Relaxed structures: SnMgO2

In SnMgO2, every Sn atom was replaced by Zn or Pb. Each began in the structure of SnMgO2, and the atoms and the lattice relaxed within its symmetry.

ZnMgO2 (P4/nmm), relaxed in PBE (VASP) (doubtful):
{"group": "P4/nmm", "origin": 2, "cell": {"a": 2.914, "c": 13.884}, "sites": [["Mg", "2c", 0.25, 0.25, 0.0762], ["O", "2c", 0.25, 0.25, 0.5843], ["O", "2c", 0.25, 0.25, 0.9199], ["Zn", "2c", 0.25, 0.25, 0.4199]]}

ZnMgO2 (P4/nmm), held on the lattice of SnMgO2, relaxed in PBE (VASP):
{"group": "P4/nmm", "origin": 2, "cell": {"a": 3.129, "c": 11.657}, "sites": [["Mg", "2c", 0.25, 0.25, 0.0857], ["O", "2c", 0.25, 0.25, 0.5931], ["O", "2c", 0.25, 0.25, 0.9086], ["Zn", "2c", 0.25, 0.25, 0.414]]}
